Relaxed structures: Y6AuAg5

In Y6AuAg5, one Au atom in 4 was replaced by Zn or Hg. All runs used one cell of 48 atoms, in which the atoms and the lattice relaxed.

Y6AuAg5 (P2/m), relaxed in PBEsol:
{"group": "P2/m", "cell": {"a": 5.059, "b": 7.144, "c": 7.991, "beta": 108.23}, "sites": [["Ag", "1d", 0.5, 0, 0], ["Ag", "2m", 0.1663, 0, 0.3328], ["Ag", "2n", 0.171, 0.5, 0.342], ["Au", "1e", 0.5, 0.5, 0], ["Y", "2i", 0, 0.2536, 0], ["Y", "4o", 0.3351, 0.2507, 0.67]]}

Y6AuAg5 (P2/m), relaxed in r2SCAN+rVV10:
{"group": "P2/m", "cell": {"a": 5.089, "b": 7.196, "c": 8.029, "beta": 108.02}, "sites": [["Ag", "1d", 0.5, 0, 0], ["Ag", "2m", 0.166, 0, 0.3326], ["Ag", "2n", 0.1708, 0.5, 0.3421], ["Au", "1e", 0.5, 0.5, 0], ["Y", "2i", 0, 0.2537, 0], ["Y", "4o", 0.3354, 0.2508, 0.6702]]}

Y6AuAg5 (P2/m), relaxed in HSE06:
{"group": "P2/m", "cell": {"a": 5.139, "b": 7.268, "c": 8.105, "beta": 107.92}, "sites": [["Ag", "1d", 0.5, 0, 0], ["Ag", "2m", 0.1662, 0, 0.3324], ["Ag", "2n", 0.1707, 0.5, 0.3411], ["Au", "1e", 0.5, 0.5, 0], ["Y", "2i", 0, 0.2541, 0], ["Y", "4o", 0.3355, 0.2513, 0.6705]]}

Y6AuAg5 (P2/m), relaxed in HISS:
{"group": "P2/m", "cell": {"a": 5.145, "b": 7.274, "c": 8.122, "beta": 107.83}, "sites": [["Ag", "1d", 0.5, 0, 0], ["Ag", "2m", 0.1662, 0, 0.3325], ["Ag", "2n", 0.1708, 0.5, 0.3408], ["Au", "1e", 0.5, 0.5, 0], ["Y", "2i", 0, 0.2542, 0], ["Y", "4o", 0.3356, 0.2513, 0.6706]]}

Zn substituting for Au in Y6AuAg5 (P2/m), 1 in 4, relaxed in r2SCAN:
{"group": "C2/m", "cell": {"a": 16.169, "b": 14.444, "c": 10.878, "beta": 116.66}, "sites": [["Ag", "4e", 0.25, 0.25, 0], ["Ag", "4h", 0, 0.2538, 0.5], ["Ag", "4i", 0.0028, 0, 0.1636], ["Ag", "4i", 0.0038, 0.5, 0.1707], ["Ag", "4i", 0.2467, 0.5, 0.3351], ["Ag", "4i", 0.2493, 0.5, 0.6613], ["Ag", "8j", 0.0003, 0.2494, 0.8339], ["Ag", "8j", 0.2499, 0.2496, 0.6677], ["Au", "2c", 0, 0, 0.5], ["Au", "4i", 0.2493, 0, 0.998], ["Y", "8j", 0.1236, 0.1242, 0.4174], ["Y", "8j", 0.1245, 0.3745, 0.4174], ["Y", "8j", 0.1249, 0.1232, 0.7499], ["Y", "8j", 0.1256, 0.3766, 0.7513], ["Y", "8j", 0.1259, 0.3758, 0.0819], ["Y", "8j", 0.1265, 0.1244, 0.083], ["Zn", "2d", 0, 0.5, 0.5]]}

Zn substituting for Au in Y6AuAg5 (P2/m), 1 in 4, relaxed in PBEsol:
{"group": "C2/m", "cell": {"a": 15.995, "b": 14.277, "c": 10.742, "beta": 116.56}, "sites": [["Ag", "4e", 0.25, 0.25, 0], ["Ag", "4h", 0, 0.2536, 0.5], ["Ag", "4i", 0.0024, 0, 0.1638], ["Ag", "4i", 0.0037, 0.5, 0.1708], ["Ag", "4i", 0.247, 0.5, 0.3349], ["Ag", "4i", 0.2489, 0.5, 0.6613], ["Ag", "8j", 0.0001, 0.2494, 0.8341], ["Ag", "8j", 0.25, 0.2504, 0.3324], ["Au", "2c", 0, 0, 0.5], ["Au", "4i", 0.2493, 0, 0.998], ["Y", "8j", 0.1237, 0.1243, 0.4172], ["Y", "8j", 0.1245, 0.3745, 0.4174], ["Y", "8j", 0.1249, 0.1234, 0.7498], ["Y", "8j", 0.1254, 0.3765, 0.7511], ["Y", "8j", 0.1258, 0.3758, 0.082], ["Y", "8j", 0.1265, 0.1244, 0.0831], ["Zn", "2d", 0, 0.5, 0.5]]}

Zn substituting for Au in Y6AuAg5 (P2/m), 1 in 4, relaxed in r2SCAN+rVV10:
{"group": "C2/m", "cell": {"a": 16.085, "b": 14.371, "c": 10.827, "beta": 116.67}, "sites": [["Ag", "4e", 0.25, 0.25, 0], ["Ag", "4h", 0, 0.2535, 0.5], ["Ag", "4i", 0.0026, 0, 0.1638], ["Ag", "4i", 0.0036, 0.5, 0.1705], ["Ag", "4i", 0.2469, 0.5, 0.335], ["Ag", "4i", 0.2493, 0.5, 0.6615], ["Ag", "8j", 0.0002, 0.2494, 0.8339], ["Ag", "8j", 0.25, 0.2496, 0.6676], ["Au", "2c", 0, 0, 0.5], ["Au", "4i", 0.2493, 0, 0.9981], ["Y", "8j", 0.1236, 0.1242, 0.4174], ["Y", "8j", 0.1245, 0.3745, 0.4174], ["Y", "8j", 0.1249, 0.1233, 0.7498], ["Y", "8j", 0.1255, 0.3766, 0.7512], ["Y", "8j", 0.1259, 0.3758, 0.082], ["Y", "8j", 0.1265, 0.1245, 0.083], ["Zn", "2d", 0, 0.5, 0.5]]}

Zn substituting for Au in Y6AuAg5 (P2/m), 1 in 4, relaxed in HSE06:
{"group": "C2/m", "cell": {"a": 16.245, "b": 14.516, "c": 10.942, "beta": 116.73}, "sites": [["Ag", "4e", 0.25, 0.25, 0], ["Ag", "4h", 0, 0.2537, 0.5], ["Ag", "4i", 0.0025, 0, 0.1641], ["Ag", "4i", 0.0029, 0.5, 0.1702], ["Ag", "4i", 0.2475, 0.5, 0.335], ["Ag", "4i", 0.2491, 0.5, 0.6618], ["Ag", "8j", 0.0003, 0.2494, 0.8338], ["Ag", "8j", 0.2498, 0.2497, 0.6675], ["Au", "2c", 0, 0, 0.5], ["Au", "4i", 0.2497, 0, 0.9984], ["Y", "8j", 0.1235, 0.124, 0.4174], ["Y", "8j", 0.1248, 0.3745, 0.4172], ["Y", "8j", 0.125, 0.123, 0.75], ["Y", "8j", 0.1258, 0.3764, 0.7517], ["Y", "8j", 0.1261, 0.3759, 0.082], ["Y", "8j", 0.1265, 0.1243, 0.0828], ["Zn", "2d", 0, 0.5, 0.5]]}

Zn substituting for Au in Y6AuAg5 (P2/m), 1 in 4, relaxed in HISS:
{"group": "C2/m", "cell": {"a": 16.266, "b": 14.54, "c": 10.966, "beta": 116.8}, "sites": [["Ag", "4e", 0.25, 0.25, 0], ["Ag", "4h", 0, 0.2534, 0.5], ["Ag", "4i", 0.0024, 0.5, 0.1696], ["Ag", "4i", 0.0025, 0, 0.1642], ["Ag", "4i", 0.2478, 0.5, 0.3351], ["Ag", "4i", 0.2493, 0.5, 0.662], ["Ag", "8j", 0.0004, 0.2493, 0.8337], ["Ag", "8j", 0.2497, 0.2496, 0.6674], ["Au", "2c", 0, 0, 0.5], ["Au", "4i", 0.25, 0, 0.9986], ["Y", "8j", 0.1235, 0.124, 0.4175], ["Y", "8j", 0.1246, 0.3747, 0.4172], ["Y", "8j", 0.125, 0.1229, 0.7501], ["Y", "8j", 0.1258, 0.3765, 0.7515], ["Y", "8j", 0.1262, 0.3759, 0.0821], ["Y", "8j", 0.1266, 0.1242, 0.0828], ["Zn", "2d", 0, 0.5, 0.5]]}

Hg substituting for Au in Y6AuAg5 (P2/m), 1 in 4, relaxed in r2SCAN:
{"group": "C2/m", "cell": {"a": 16.194, "b": 14.469, "c": 10.896, "beta": 116.69}, "sites": [["Ag", "4e", 0.25, 0.25, 0], ["Ag", "4h", 0, 0.2523, 0.5], ["Ag", "4i", 0.0025, 0, 0.1633], ["Ag", "4i", 0.0043, 0.5, 0.169], ["Ag", "4i", 0.2466, 0.5, 0.3353], ["Ag", "4i", 0.2492, 0, 0.3378], ["Ag", "8j", 0.0005, 0.2493, 0.8339], ["Ag", "8j", 0.2493, 0.2501, 0.6681], ["Au", "2c", 0, 0, 0.5], ["Au", "4i", 0.2491, 0, 0.9987], ["Hg", "2d", 0, 0.5, 0.5], ["Y", "8j", 0.1231, 0.124, 0.4172], ["Y", "8j", 0.1251, 0.123, 0.7499], ["Y", "8j", 0.126, 0.3758, 0.0819], ["Y", "8j", 0.1261, 0.3729, 0.4164], ["Y", "8j", 0.1263, 0.1245, 0.0828], ["Y", "8j", 0.1266, 0.3753, 0.7541]]}

Hg substituting for Au in Y6AuAg5 (P2/m), 1 in 4, relaxed in PBEsol:
{"group": "C2/m", "cell": {"a": 16.02, "b": 14.301, "c": 10.76, "beta": 116.58}, "sites": [["Ag", "4e", 0.25, 0.25, 0], ["Ag", "4h", 0, 0.2524, 0.5], ["Ag", "4i", 0.0022, 0, 0.1635], ["Ag", "4i", 0.0041, 0.5, 0.1697], ["Ag", "4i", 0.247, 0.5, 0.3351], ["Ag", "4i", 0.2498, 0, 0.3379], ["Ag", "8j", 0.0004, 0.2493, 0.8342], ["Ag", "8j", 0.2495, 0.2501, 0.6682], ["Au", "2c", 0, 0, 0.5], ["Au", "4i", 0.2491, 0, 0.9985], ["Hg", "2d", 0, 0.5, 0.5], ["Y", "8j", 0.1233, 0.124, 0.4171], ["Y", "8j", 0.125, 0.1231, 0.7498], ["Y", "8j", 0.1258, 0.3758, 0.082], ["Y", "8j", 0.1262, 0.3728, 0.4164], ["Y", "8j", 0.1263, 0.1245, 0.0831], ["Y", "8j", 0.1266, 0.3752, 0.7541]]}

Hg substituting for Au in Y6AuAg5 (P2/m), 1 in 4, relaxed in r2SCAN+rVV10:
{"group": "C2/m", "cell": {"a": 16.11, "b": 14.394, "c": 10.843, "beta": 116.69}, "sites": [["Ag", "4e", 0.25, 0.25, 0], ["Ag", "4h", 0, 0.2522, 0.5], ["Ag", "4i", 0.0023, 0, 0.1634], ["Ag", "4i", 0.0041, 0.5, 0.1691], ["Ag", "4i", 0.2468, 0.5, 0.3352], ["Ag", "4i", 0.2494, 0, 0.3377], ["Ag", "8j", 0.0005, 0.2493, 0.834], ["Ag", "8j", 0.2493, 0.2501, 0.6681], ["Au", "2c", 0, 0, 0.5], ["Au", "4i", 0.2491, 0, 0.9987], ["Hg", "2d", 0, 0.5, 0.5], ["Y", "8j", 0.1232, 0.124, 0.4172], ["Y", "8j", 0.1251, 0.123, 0.7499], ["Y", "8j", 0.1259, 0.3758, 0.082], ["Y", "8j", 0.1261, 0.3729, 0.4164], ["Y", "8j", 0.1263, 0.1245, 0.0829], ["Y", "8j", 0.1266, 0.3753, 0.754]]}

Hg substituting for Au in Y6AuAg5 (P2/m), 1 in 4, relaxed in HSE06:
{"group": "C2/m", "cell": {"a": 16.266, "b": 14.538, "c": 10.959, "beta": 116.75}, "sites": [["Ag", "4e", 0.25, 0.25, 0], ["Ag", "4h", 0, 0.2522, 0.5], ["Ag", "4i", 0.002, 0, 0.1636], ["Ag", "4i", 0.0035, 0.5, 0.1686], ["Ag", "4i", 0.2474, 0.5, 0.3352], ["Ag", "4i", 0.2495, 0, 0.3373], ["Ag", "8j", 0.0006, 0.2494, 0.8338], ["Ag", "8j", 0.2492, 0.2501, 0.6677], ["Au", "2c", 0, 0, 0.5], ["Au", "4i", 0.2492, 0, 0.9989], ["Hg", "2d", 0, 0.5, 0.5], ["Y", "8j", 0.1231, 0.1239, 0.4173], ["Y", "8j", 0.1251, 0.1229, 0.75], ["Y", "8j", 0.126, 0.3732, 0.4164], ["Y", "8j", 0.1262, 0.3759, 0.0821], ["Y", "8j", 0.1263, 0.1244, 0.0827], ["Y", "8j", 0.1267, 0.3754, 0.754]]}

Hg substituting for Au in Y6AuAg5 (P2/m), 1 in 4, relaxed in HISS:
{"group": "C2/m", "cell": {"a": 16.282, "b": 14.563, "c": 10.983, "beta": 116.81}, "sites": [["Ag", "4e", 0.25, 0.25, 0], ["Ag", "4h", 0, 0.252, 0.5], ["Ag", "4i", 0.0017, 0, 0.1634], ["Ag", "4i", 0.0033, 0.5, 0.1683], ["Ag", "4i", 0.2475, 0.5, 0.3353], ["Ag", "4i", 0.2496, 0, 0.3373], ["Ag", "8j", 0.0007, 0.2494, 0.8338], ["Ag", "8j", 0.2491, 0.2501, 0.6675], ["Au", "2c", 0, 0, 0.5], ["Au", "4i", 0.2492, 0, 0.999], ["Hg", "2d", 0, 0.5, 0.5], ["Y", "8j", 0.1232, 0.1238, 0.4174], ["Y", "8j", 0.1252, 0.1228, 0.75], ["Y", "8j", 0.1259, 0.3733, 0.4163], ["Y", "8j", 0.1262, 0.3759, 0.0821], ["Y", "8j", 0.1264, 0.1243, 0.0827], ["Y", "8j", 0.1266, 0.3755, 0.7539]]}
